Relaxed structures: LuSe

The crystal structure of LuSe was changed from rocksalt to NiAs type, zinc blende or wurtzite. The composition was held, and the atoms and the lattice relaxed within each structure's symmetry.

LuSe (P63/mmc), relaxed in PBEsol:
{"group": "P6_3/mmc", "cell": {"a": 3.741, "c": 7.162}, "sites": [["Lu", "2a", 0, 0, 0], ["Se", "2c", "1/3", "2/3", 0.25]]}

LuSe (F-43m), relaxed in PBEsol:
{"group": "F-43m", "cell": {"a": 6.163}, "sites": [["Lu", "4a", 0, 0, 0], ["Se", "4d", 0.25, 0.25, 0.75]]}

LuSe (P63mc), unstable to distortion according to a learned potential, relaxed in PBEsol:
{"group": "P6_3mc", "cell": {"a": 3.966, "c": 8.234}, "sites": [["Lu", "2b", "1/3", "2/3", 0.0254], ["Se", "2b", "1/3", "2/3", 0.3506]]}
